Relaxed structures: UPdGa

In UPdGa, every Ga atom was replaced by Al, Zn, Ge or In. Each began in the structure of UPdGa, and the atoms and the lattice relaxed within its symmetry.

UPdGe (P-62m), spin-polarized, relaxed in r2SCAN:
{"group": "P-62m", "cell": {"a": 7.139, "c": 4.105}, "sites": [["Ge", "3f", 0, 0.2448, 0], ["Pd", "1b", 0, 0, 0.5], ["Pd", "2c", "1/3", "2/3", 0], ["U", "3g", 0, 0.5712, 0.5]]}
